Relaxed structures: Ge2SSe3

In Ge2SSe3, a fraction x of the S atoms was replaced by Te. Every composition used one cell of 12 atoms with 2 of these sites, and the atoms and the lattice relaxed.

Ge2SSe3 (P-3m1), relaxed in rVV10 (our DFT code):
{"group": "P-3m1", "cell": {"a": 7.283, "c": 5.989}, "sites": [["Ge", "1a", 0, 0, 0], ["Ge", "3e", 0, 0.5, 0], ["S", "2d", "1/3", "2/3", 0.7698], ["Se", "6i", 0.1667, 0.3334, 0.2593]]}

Ge2SSe3 (P-3m1), relaxed in LDA (VASP):
{"group": "P-3m1", "cell": {"a": 7.045, "c": 5.849}, "sites": [["Ge", "1a", 0, 0, 0], ["Ge", "3e", 0, 0.5, 0], ["S", "2d", "1/3", "2/3", 0.7681], ["Se", "6i", 0.1666, 0.3333, 0.2605]]}

Ge4TeSSe6 (P3m1), relaxed in rVV10 (our DFT code):
{"group": "P3m1", "cell": {"a": 7.357, "c": 6.133}, "sites": [["Ge", "1a", 0, 0, 0.9757], ["Ge", "3d", 0.5045, 0.009, 0.0204], ["S", "1c", "2/3", "1/3", 0.2423], ["Se", "3d", 0.16, 0.3199, 0.2595], ["Se", "3d", 0.3439, 0.172, 0.7469], ["Te", "1b", "1/3", "2/3", 0.7014]]}

Ge4TeSSe6 (P3m1), relaxed in LDA (VASP):
{"group": "P3m1", "cell": {"a": 7.114, "c": 5.931}, "sites": [["Ge", "1a", 0, 0, 0.978], ["Ge", "3d", 0.504, 0.0081, 0.0184], ["S", "1c", "2/3", "1/3", 0.2455], ["Se", "3d", 0.1597, 0.3194, 0.2617], ["Se", "3d", 0.3445, 0.1723, 0.7444], ["Te", "1b", "1/3", "2/3", 0.703]]}

Ge4TeSSe6 (P3m1), relaxed in r2SCAN+rVV10 (our DFT code):
{"group": "P3m1", "cell": {"a": 7.209, "c": 6.221}, "sites": [["Ge", "1a", 0, 0, 0.9962], ["Ge", "3d", 0.5038, 0.0077, 0.0086], ["S", "1c", "2/3", "1/3", 0.2257], ["Se", "3d", 0.1634, 0.3269, 0.2447], ["Se", "3d", 0.3384, 0.1692, 0.7631], ["Te", "1b", "1/3", "2/3", 0.7287]]}

Ge2TeSe3 (P-3m1), relaxed in LDA (VASP):
{"group": "P-3m1", "cell": {"a": 7.674, "c": 5.164}, "sites": [["Ge", "1a", 0, 0, 0], ["Ge", "3e", 0, 0.5, 0], ["Se", "6i", 0.1661, 0.3322, 0.2838], ["Te", "2d", "1/3", "2/3", 0.6685]]}
